Crystal record: Na2ZrSe3 (P-1)

This crystal was built from K2SnSe3 (P-1) by replacing K by Na, then replacing Sn by Zr.

Method
PBEsol: plane-wave DFT (VASP), gave the structure
HSE06@PBE: hybrid DFT (GPAW), at the PBEsol geometry
MACE-MPA-0: machine-learned potential, relaxed for itself

Computing times, on virtual CPUs of a shared server
Method | k-points | One run
PBEsol (VASP) | 5×4×3 | not given
r2SCAN (GPAW) | 5×4×3 | 6.1 min on 8 CPUs
HSE06@PBE (GPAW) | 3×3×2 | 2.4 min on 4 CPUs
MACE-MPA-0 | n/a | under 1 s on 1 CPU
One run is the wall time to compute the 12-atom cell from scratch, at fixed geometry with those k-points, plus any analysis of its bands, orbitals and charges, which differs between methods.

The HSE06@PBE k-mesh misses a band edge, which was reached by a step of 0.25 eV along the PBEsol bands. In PBEsol, the conduction edge lies off the points of symmetry and was only roughly located, which at times puts the electron mass 10% or more off.

Properties
Property | Method and value
Band gap (eV) | PBEsol gives 1.16, HSE06@PBE gives 2.31
Formation energy (eV/atom) | PBEsol gives −1.237, MACE-MPA-0 gives −1.262
Volume per atom (Å³) | PBEsol gives 23.46, MACE-MPA-0 gives 25.03
Bulk modulus (GPa) | MACE-MPA-0 gives 28
Harmonic-mean electron mass (m_e) | PBEsol gives 0.861

In PBEsol the gap is indirect; the valence edge is mainly Se p; the conduction edge is mainly Zr d.

Stability
At 0 K, MACE-MPA-0 finds no imaginary vibration in a supercell of 24 atoms.

Structure
The crystal is triclinic (P-1). Its primitive cell in fractional coordinates:
a, b, c = 5.649, 6.884, 8.455 Å; α, β, γ = 71.92°, 89.91°, 65.57°
Na 0.331 0.8197 0.9267
Na 0.669 0.1803 0.0733
Na 0.0284 0.4771 0.7666
Na 0.9716 0.5229 0.2334
Se 0.5159 0.5032 0.7108
Se 0.8201 0.8565 0.4302
Se 0.8093 0.8595 0.8863
Se 0.4841 0.4968 0.2892
Se 0.1907 0.1405 0.1137
Se 0.1799 0.1435 0.5698
Zr 0.7096 0.1622 0.5987
Zr 0.2904 0.8378 0.4013